Relaxed structures: CuAsS

In CuAsS, every S atom was replaced by O or Te. Each began in the structure of CuAsS, and the atoms and the lattice relaxed within its symmetry.

CuAsO (Pnma), relaxed in LDA (VASP):
{"group": "Pnma", "cell": {"a": 10.128, "b": 3.476, "c": 4.775}, "sites": [["As", "4c", 0.004, 0.75, 0.6804], ["Cu", "4c", 0.1793, 0.75, 0.9815], ["O", "4c", 0.1701, 0.25, 0.2184]]}

CuAsTe (Pnma), relaxed in LDA (VASP):
{"group": "Pnma", "cell": {"a": 12.169, "b": 4.153, "c": 5.613}, "sites": [["As", "4c", 0.0187, 0.75, 0.6247], ["Cu", "4c", 0.1645, 0.75, 0.8882], ["Te", "4c", 0.166, 0.25, 0.133]]}
